ScCo4Zn (F-43m)

The starting structure is a calculated one from the Open Quantum Materials Database.

Method
Structure relaxed by r2SCAN in our DFT code. Also run on that structure: PBEsol+SOC (VASP). Relaxed separately: the hybrid HSE06 (our DFT code) and PBEsol (our DFT code).

Computing times, on virtual CPUs of a shared AMD EPYC server
Method | k-points | One run
r2SCAN (our DFT code) | 10×10×10 | 89 s on 1 CPU
PBEsol (our DFT code) | 10×10×10 | 49 s on 1 CPU
PBEsol+SOC (VASP) | 10×10×10 | not given
MS-B86bl (VASP) | 10×10×10 | not given
r2SCAN+rVV10 (our DFT code) | 10×10×10 | 42 s on 1 CPU
HSE06 (our DFT code) | 8×8×8 | 41 s on 12 CPUs
PBEsol+DMFT (w2dynamics) | 12×12×12 | not given
One run is the wall time to compute the 6-atom cell from scratch, at fixed geometry with those k-points, plus any analysis of its bands, orbitals and charges, which differs between methods. DMFT's k-points and times are for primitive cells, which can have fewer atoms, and one run covers its bands and all the iterations of its loop.

r2SCAN tends to overstate a metal's moments. HSE06 tends to make a metal's bands too wide and its moments too large, so a GGA is often nearer to measurement. The density of states is a broadened average over interpolated bands, and can be 20% or more from the value at the Fermi level itself. The spins were started parallel, and another order may lie lower.

Structure
data_ScCo4Zn
_symmetry_space_group_name_H-M 'F-43m'
_symmetry_Int_Tables_number 216
_cell_length_a 6.761
_cell_length_b 6.761
_cell_length_c 6.761
_cell_angle_alpha 90
_cell_angle_beta 90
_cell_angle_gamma 90
loop_
_atom_site_label
_atom_site_fract_x
_atom_site_fract_y
_atom_site_fract_z
Sc1 0 0 0
Co1 0.1251 0.1251 0.6251
Zn1 0.25 0.25 0.25

Properties
Property | Method and value
Formation energy (eV/atom) | r2SCAN gives −0.186, HSE06 gives −0.253, PBEsol gives −0.206
Spin moment per atom (μB) | r2SCAN gives 0.97, HSE06 gives 1.04, PBEsol gives 0.73, PBEsol+SOC gives 0.77
Volume per atom (Å³) | r2SCAN gives 12.88, HSE06 gives 13.84, PBEsol gives 12.32
Bulk modulus (GPa) | PBEsol gives 162
Density of states at E_F (states/eV per atom) | r2SCAN gives 0.98, HSE06 gives 0.39, PBEsol gives 1.28, PBEsol+SOC gives 1.29
Shear modulus (GPa) | PBEsol gives 58

It has no band gap in r2SCAN, and the states at the Fermi level are mainly Co d. It has none in HSE06 either. Dynamical mean-field theory (PBEsol+DMFT in w2dynamics; U = 7.3 eV and J = 0.88 eV on Co d) describes the paramagnet at 600 K. Such results depend on U and J. The paramagnet is a Fermi liquid. It has a mass enhancement of 1.9 and no large unscreened d moment.

Stability
At 0 K, r2SCAN finds no imaginary vibration at the zone centre, though HSE06 finds almost no stiffness against one strain.